Relaxed structures: Ti2MoPt

In Ti2MoPt, a fraction x of the Ti atoms was replaced by Ta. Every composition used one cell of 8 atoms with 4 of these sites, and the atoms and the lattice relaxed.

Ti2MoPt (P4/mmm), relaxed in HSEsol:
{"group": "P4/mmm", "cell": {"a": 3.133, "c": 6.165}, "sites": [["Mo", "1c", 0.5, 0.5, 0], ["Pt", "1d", 0.5, 0.5, 0.5], ["Ti", "2g", 0, 0, 0.2399]]}

TaTi3Mo2Pt2 (I4mm), relaxed in PBEsol:
{"group": "I4mm", "cell": {"a": 4.501, "c": 12.284}, "sites": [["Mo", "4b", 0, 0.5, 0.4992], ["Pt", "4b", 0, 0.5, 0.2512], ["Ta", "2a", 0, 0, 0.1207], ["Ti", "2a", 0, 0, 0.3798], ["Ti", "2a", 0, 0, 0.6201], ["Ti", "2a", 0, 0, 0.8785]]}

TaTi3Mo2Pt2 (I4mm), relaxed in HSE06:
{"group": "I4mm", "cell": {"a": 4.518, "c": 12.372}, "sites": [["Mo", "4b", 0, 0.5, 0.4996], ["Pt", "4b", 0, 0.5, 0.2511], ["Ta", "2a", 0, 0, 0.1201], ["Ti", "2a", 0, 0, 0.3804], ["Ti", "2a", 0, 0, 0.6193], ["Ti", "2a", 0, 0, 0.879]]}

TaTi3Mo2Pt2 (I4mm), relaxed in HSEsol:
{"group": "I4mm", "cell": {"a": 4.485, "c": 12.282}, "sites": [["Mo", "4b", 0, 0.5, 0.4994], ["Pt", "4b", 0, 0.5, 0.2511], ["Ta", "2a", 0, 0, 0.1203], ["Ti", "2a", 0, 0, 0.3803], ["Ti", "2a", 0, 0, 0.6194], ["Ti", "2a", 0, 0, 0.8788]]}

TaTiMoPt (I4/mmm), relaxed in PBEsol:
{"group": "I4/mmm", "cell": {"a": 4.538, "c": 12.316}, "sites": [["Mo", "4d", 0, 0.5, 0.25], ["Pt", "4c", 0, 0.5, 0], ["Ta", "4e", 0, 0, 0.1294], ["Ti", "4e", 0, 0, 0.3712]]}

TaTiMoPt (I4/mmm), relaxed in HSE06:
{"group": "I4/mmm", "cell": {"a": 4.556, "c": 12.388}, "sites": [["Mo", "4d", 0, 0.5, 0.25], ["Pt", "4c", 0, 0.5, 0], ["Ta", "4e", 0, 0, 0.1298], ["Ti", "4e", 0, 0, 0.3707]]}

TaTiMoPt (I4/mmm), relaxed in HSEsol:
{"group": "I4/mmm", "cell": {"a": 4.525, "c": 12.295}, "sites": [["Mo", "4d", 0, 0.5, 0.25], ["Pt", "4c", 0, 0.5, 0], ["Ta", "4e", 0, 0, 0.1296], ["Ti", "4e", 0, 0, 0.3707]]}

Ta3TiMo2Pt2 (I4mm), relaxed in PBEsol:
{"group": "I4mm", "cell": {"a": 4.575, "c": 12.318}, "sites": [["Mo", "4b", 0, 0.5, 0.4991], ["Pt", "4b", 0, 0.5, 0.2512], ["Ta", "2a", 0, 0, 0.1207], ["Ta", "2a", 0, 0, 0.3785], ["Ta", "2a", 0, 0, 0.6214], ["Ti", "2a", 0, 0, 0.879]]}

Ta3TiMo2Pt2 (I4mm), relaxed in HSE06:
{"group": "I4mm", "cell": {"a": 4.596, "c": 12.375}, "sites": [["Mo", "4b", 0, 0.5, 0.4993], ["Pt", "4b", 0, 0.5, 0.251], ["Ta", "2a", 0, 0, 0.1207], ["Ta", "2a", 0, 0, 0.3787], ["Ta", "2a", 0, 0, 0.6211], ["Ti", "2a", 0, 0, 0.879]]}

Ta3TiMo2Pt2 (I4mm), relaxed in HSEsol:
{"group": "I4mm", "cell": {"a": 4.565, "c": 12.287}, "sites": [["Mo", "4b", 0, 0.5, 0.4992], ["Pt", "4b", 0, 0.5, 0.251], ["Ta", "2a", 0, 0, 0.1207], ["Ta", "2a", 0, 0, 0.3786], ["Ta", "2a", 0, 0, 0.6212], ["Ti", "2a", 0, 0, 0.879]]}

Ta2MoPt (P4/mmm), relaxed in HSEsol:
{"group": "P4/mmm", "cell": {"a": 3.248, "c": 6.164}, "sites": [["Mo", "1c", 0.5, 0.5, 0], ["Pt", "1d", 0.5, 0.5, 0.5], ["Ta", "2g", 0, 0, 0.2421]]}
